Relaxed structures: LiVF6

In LiVF6, every V atom was replaced by As, Nb or Ta. Each began in the structure of LiVF6, and the atoms and the lattice relaxed within its symmetry.

LiAsF6 (C2/m), relaxed in PBEsol:
{"group": "C2/m", "cell": {"a": 8.995, "b": 5.347, "c": 5.18, "beta": 125.1}, "sites": [["As", "2d", 0, 0.5, 0.5], ["F", "4i", 0.2281, 0.5, 0.6327], ["F", "8j", 0.0475, 0.269, 0.7765], ["Li", "2a", 0, 0, 0]]}

LiNbF6 (C2/m), relaxed in PBEsol:
{"group": "C2/m", "cell": {"a": 9.56, "b": 5.558, "c": 5.519, "beta": 125.25}, "sites": [["F", "4i", 0.2418, 0.5, 0.784], ["F", "8j", 0.0211, 0.2582, 0.2793], ["Li", "2a", 0, 0, 0], ["Nb", "2d", 0, 0.5, 0.5]]}

LiTaF6 (C2/m), relaxed in PBEsol:
{"group": "C2/m", "cell": {"a": 9.568, "b": 5.565, "c": 5.523, "beta": 125.25}, "sites": [["F", "4i", 0.2421, 0.5, 0.7853], ["F", "8j", 0.0216, 0.2578, 0.2794], ["Li", "2a", 0, 0, 0], ["Ta", "2d", 0, 0.5, 0.5]]}

LiTaF6 (C2/m), relaxed in r2SCAN+D3(BJ):
{"group": "C2/m", "cell": {"a": 9.162, "b": 5.509, "c": 5.265, "beta": 124.96}, "sites": [["F", "4i", 0.243, 0.5, 0.6376], ["F", "8j", 0.0516, 0.2556, 0.7963], ["Li", "2a", 0, 0, 0], ["Ta", "2d", 0, 0.5, 0.5]]}

LiTaF6 (C2/m), held on the lattice of LiVF6, relaxed in r2SCAN:
{"group": "C2/m", "cell": {"a": 8.963, "b": 5.349, "c": 5.16, "beta": 125.09}, "sites": [["F", "4i", 0.2435, 0.5, 0.6152], ["F", "8j", 0.0626, 0.2506, 0.8086], ["Li", "2a", 0, 0, 0], ["Ta", "2d", 0, 0.5, 0.5]]}

LiTaF6 (C2/m), held on the lattice of LiVF6, relaxed in PBEsol:
{"group": "C2/m", "cell": {"a": 9.219, "b": 5.383, "c": 5.323, "beta": 125.26}, "sites": [["F", "4i", 0.2422, 0.5, 0.8457], ["F", "8j", 0.0517, 0.2518, 0.3082], ["Li", "2a", 0, 0, 0], ["Ta", "2d", 0, 0.5, 0.5]]}
